Relaxed structures: HfO2

The outermost plane of O on both faces of a (100) film of HfO2 was replaced by S or Se. The film has 24 atoms in its cell. They relaxed, at the in-plane lattice that an earlier step gave it.

A (100) film of HfO2, about 10 Å thick, relaxed in PBEsol (VASP):
24
Lattice="4.998 0 0 0 5.0211 0 0 0 23.2527" pbc="T T F"
O 2.465 0.096 6.574
O 0.034 2.873 6.574
Hf 1.249 1.485 7.311
Hf 3.749 3.995 7.633
O 4.894 0.506 8.323
O 2.603 2.463 8.323
O 4.915 3.045 9.337
O 2.583 4.945 9.337
Hf 3.748 1.485 9.933
Hf 1.249 3.995 10.52
O 0.108 0.572 11.104
O 2.391 2.397 11.104
O 0.108 3.083 12.148
O 2.391 4.908 12.149
Hf 1.249 1.485 12.733
Hf 3.748 3.995 13.319
O 4.915 0.535 13.916
O 2.583 2.434 13.915
O 4.894 3.016 14.93
O 2.603 4.974 14.93
Hf 3.749 1.485 15.62
Hf 1.249 3.995 15.941
O 0.034 0.362 16.679
O 2.465 2.607 16.679

A (100) film of HfO2, about 10 Å thick, with S for the outermost O, relaxed in PBEsol (VASP):
24
Lattice="4.998 0 0 0 5.0211 0 0 0 23.1111" pbc="T T F"
S 2.501 0.229 6.116
S 0 2.741 6.116
Hf 1.249 1.484 7.731
Hf 3.749 3.995 7.735
O 4.997 0.232 8.687
O 2.5 2.736 8.685
O 2.5 0.225 9.256
O 0 2.743 9.255
Hf 3.748 1.485 10.26
Hf 1.248 3.996 10.268
O 0.001 0.235 11.283
O 2.497 2.735 11.282
O 2.497 0.225 11.83
O 0.001 2.746 11.828
Hf 1.248 1.485 12.843
Hf 3.748 3.995 12.851
O 0 0.232 13.856
O 2.5 2.736 13.856
O 2.5 0.225 14.426
O 4.997 2.743 14.424
Hf 3.749 1.484 15.376
Hf 1.249 3.995 15.38
S 0 0.231 16.995
S 2.501 2.739 16.995

A (100) film of HfO2, about 10 Å thick, with Se for the outermost O, relaxed in PBEsol (VASP):
24
Lattice="4.998 0 0 0 5.0211 0 0 0 23.1111" pbc="T T F"
Se 2.484 0.214 5.969
Se 4.982 2.724 5.969
Hf 1.252 1.487 7.762
Hf 3.751 3.997 7.762
O 0.003 0.231 8.72
O 2.501 2.744 8.721
O 2.502 0.234 9.244
O 0.003 2.742 9.244
Hf 3.752 1.488 10.27
Hf 1.253 3.998 10.267
O 0.003 0.231 11.3
O 2.503 2.745 11.3
O 2.503 0.235 11.811
O 0.003 2.741 11.812
Hf 1.253 1.488 12.844
Hf 3.752 3.998 12.841
O 0.003 0.232 13.867
O 2.502 2.744 13.867
O 2.501 0.234 14.39
O 0.003 2.742 14.391
Hf 3.751 1.487 15.35
Hf 1.252 3.997 15.349
Se 4.982 0.214 17.142
Se 2.484 2.725 17.142
